Ta4FeCo (I422)

The starting structure is a calculated one from the Alexandria database (agm005880482).

r2SCAN: meta-GGA DFT (our DFT code), gave the structure
HSE06: hybrid DFT (our DFT code), relaxed for itself
PBEsol: plane-wave DFT (our DFT code), relaxed for itself
SevenNet-0: machine-learned potential, relaxed for itself

Computing times, on virtual CPUs of a shared AMD EPYC server
Method | k-points | One run
r2SCAN (our DFT code) | 10×10×10 | 85 s on 1 CPU
PBEsol (our DFT code) | 10×10×10 | 48 s on 1 CPU
TM (VASP) | 10×10×10 | not given
r2SCAN (our DFT code, second run) | 10×10×10 | 56 s on 1 CPU
HSE06 (our DFT code) | 8×8×8 | 65 s on 6 CPUs
SevenNet-0 | n/a | under 1 s on 1 CPU
One run is the wall time to compute the 6-atom cell from scratch, at fixed geometry with those k-points, plus any analysis of its bands, orbitals and charges, which differs between methods.

The properties listed below are for a state with no moment on Co or Fe. HSE06 tends to make a metal's bands too wide and its moments too large, so a GGA is often nearer to measurement. The density of states is a broadened average over interpolated bands, and can be 20% or more from the value at the Fermi level itself.

The crystal is tetragonal (I422). Its primitive cell in POSCAR format:
Ta4FeCo
1.0
0 2.5261 -4.2732
0 2.5261 4.2732
4.2732 -2.5261 0
Fe Co Ta
1 1 4
Direct
0 0 0
0.5 0.5 0
0.9132 0.4132 0.8264
0.4132 0.5868 0.5
0.5868 0.0868 0.1736
0.0868 0.9132 0.5

Property | r2SCAN | HSE06 | PBEsol | SevenNet-0
Formation energy (eV/atom) | −0.071 | 0.135 | −0.214 | −0.269
Volume per atom (Å³) | 15.38 | 15.30 | 15.13 | 15.58
Bulk modulus (GPa) | n/a | 237 | 238 | 228
Density of states at E_F (states/eV per atom) | 0.94 | 0.66 | 1.01 | n/a
Shear modulus (GPa) | n/a | 50 | 71 | 45
Debye temperature from elasticity (K) | n/a | 246 | 292 | 234
Highest phonon at Γ (cm⁻¹) | 304 | 276 | 314 | 239

It has no band gap in r2SCAN. It has none in HSE06 either. The force field EAM disagrees on the bulk modulus, giving 156 GPa.

At 0 K, r2SCAN finds no imaginary vibration at the zone centre, though HSE06 finds it unstable, with imaginary vibration at the zone centre (down to 140i cm⁻¹).